Relaxed structures: In3AsSb2

In In3AsSb2, one As atom in 5 was replaced by Se or Te. All runs used one cell of 30 atoms, in which the atoms and the lattice relaxed.

Se substituting for As in In3AsSb2 (Cm), 1 in 5, relaxed in PBE:
30
Lattice="-6.9488 -6.8997 -3.2672 6.9488 -6.8997 3.2672 -9.2309 0 6.4615" pbc="T T T"
Sb -4.616 -9.208 -1.639
Sb -4.616 -4.591 -1.639
In -9.254 -6.9 0.101
In -4.723 -6.9 0.061
In 0.116 -6.9 0.064
Sb -2.312 -11.524 1.6
As -11.561 -6.9 1.558
As -6.965 -6.9 1.601
Se -2.309 -6.9 1.596
As 2.337 -6.9 1.627
Sb -2.312 -2.275 1.6
In -11.542 -9.075 3.131
In -11.542 -4.724 3.131
In -2.303 -9.164 3.227
In -6.938 -9.091 3.16
In 2.321 -9.084 3.193
In -6.938 -4.709 3.16
In 2.321 -4.715 3.193
In -2.303 -4.635 3.227
Sb -9.251 -9.215 4.841
Sb -9.251 -4.585 4.841
Sb -4.639 -9.181 4.865
Sb 0.019 -9.177 4.882
Sb -4.639 -4.618 4.865
Sb 0.019 -4.622 4.882
In -9.213 -11.627 6.411
In -9.213 -2.173 6.411
In -4.583 -6.9 6.617
In 0.018 -6.9 6.64
As -2.287 -6.9 8.099

Te substituting for As in In3AsSb2 (Cm), 1 in 5, relaxed in PBE:
30
Lattice="-6.9685 -6.9281 -3.2658 6.9685 -6.9281 3.2658 -9.2826 0 6.5131" pbc="T T T"
Sb -4.651 -9.251 -1.649
Sb -4.651 -4.606 -1.649
In -4.875 -6.928 0.01
In -9.321 -6.928 0.123
Sb -2.321 -11.594 1.607
As -11.624 -6.928 1.594
As -7.034 -6.928 1.636
Te -2.322 -6.928 1.597
As 2.39 -6.928 1.629
Sb -2.321 -2.262 1.607
In -11.614 -9.095 3.186
In -6.951 -9.137 3.187
In 2.322 -9.125 3.195
In -11.614 -4.761 3.186
In -6.951 -4.719 3.187
In 2.322 -4.732 3.195
In -2.325 -9.309 3.326
In -2.325 -4.547 3.326
Sb -9.281 -9.255 4.852
Sb -4.675 -9.233 4.932
Sb 0.038 -9.218 4.916
Sb -9.281 -4.601 4.852
Sb -4.675 -4.624 4.932
Sb 0.038 -4.638 4.916
In -9.275 -11.657 6.446
In -9.275 -2.199 6.446
In -9.054 -6.928 6.508
In -4.586 -6.928 6.665
In -0.008 -6.928 6.673
As -2.302 -6.928 8.151
